Relaxed structures: Al5InAs3P3

A uniaxial stress strained Al5InAs3P3 along [100]. Positive strain is tensile. Indices refer to the conventional cell of the ordered crystal (P1). On the cubic axes of the simpler crystal in which As and P, and Al and In, aren't told apart, [100] is of the type <211>. The atoms and the rest of the lattice relaxed, so that the only stress is the imposed one.

Al5InAs3P3 (P1), +1.2% uniaxial strain along [100], relaxed in PBEsol (VASP):
12
Lattice="-2.3443 -4.115 5.0368 1.1651 -2.5591 -6.283 6.9798 0.0117 -0.0145" pbc="T T T"
As 1.175 -4.093 -4.376
Al 3.532 -4.572 -3.796
P 4.656 -2.621 -3.052
Al 6.946 -3.004 -2.518
P 1.183 -1.046 -1.902
Al 3.455 -1.588 -1.288
As -0.135 -4.6 -0.639
Al 0.025 -0.061 -0.065
In 2.33 -5.105 0.048
P 3.538 -2.956 0.661
Al 5.755 -3.579 1.302
As 2.357 -3.666 4.286

Al5InAs3P3 (P1), +2.4% uniaxial strain along [100], relaxed in PBEsol (VASP):
12
Lattice="-2.3879 -4.1088 5.0294 1.1868 -2.545 -6.2654 7.0626 0.0228 -0.0281" pbc="T T T"
As 1.195 -4.079 -4.36
Al 3.572 -4.548 -3.791
P 4.717 -2.604 -3.049
Al 7.024 -2.979 -2.526
P 1.201 -1.042 -1.895
Al 3.493 -1.575 -1.292
As -0.138 -4.586 -0.632
Al 0.022 -0.06 -0.066
In 2.343 -5.082 0.043
P 3.577 -2.943 0.656
Al 5.811 -3.557 1.288
As 2.376 -3.655 4.274

Al5InAs3P3 (P1), +3.6% uniaxial strain along [100], relaxed in PBEsol (VASP):
12
Lattice="-2.4303 -4.102 5.0213 1.2079 -2.5324 -6.2484 7.1453 0.0334 -0.0411" pbc="T T T"
As 1.215 -4.066 -4.344
Al 3.612 -4.525 -3.787
P 4.777 -2.589 -3.045
Al 7.102 -2.956 -2.533
P 1.219 -1.039 -1.889
Al 3.533 -1.562 -1.297
As -0.14 -4.573 -0.625
Al 0.018 -0.059 -0.068
In 2.357 -5.059 0.036
P 3.616 -2.931 0.651
Al 5.868 -3.536 1.274
As 2.395 -3.645 4.262

Al5InAs3P3 (P1), +3.6% uniaxial strain along [100], other dimensions held, relaxed in PBEsol (VASP):
12
Lattice="-2.3821 -4.1206 5.0434 1.1837 -2.5748 -6.3014 7.1453 0 0" pbc="T T T"
As 1.208 -4.117 -4.386
Al 3.613 -4.595 -3.807
P 4.77 -2.642 -3.05
Al 7.103 -3.024 -2.519
P 1.212 -1.056 -1.902
Al 3.534 -1.597 -1.288
As -0.122 -4.617 -0.641
Al 0.019 -0.059 -0.069
In 2.382 -5.122 0.043
P 3.633 -2.976 0.671
Al 5.893 -3.596 1.311
As 2.437 -3.681 4.308
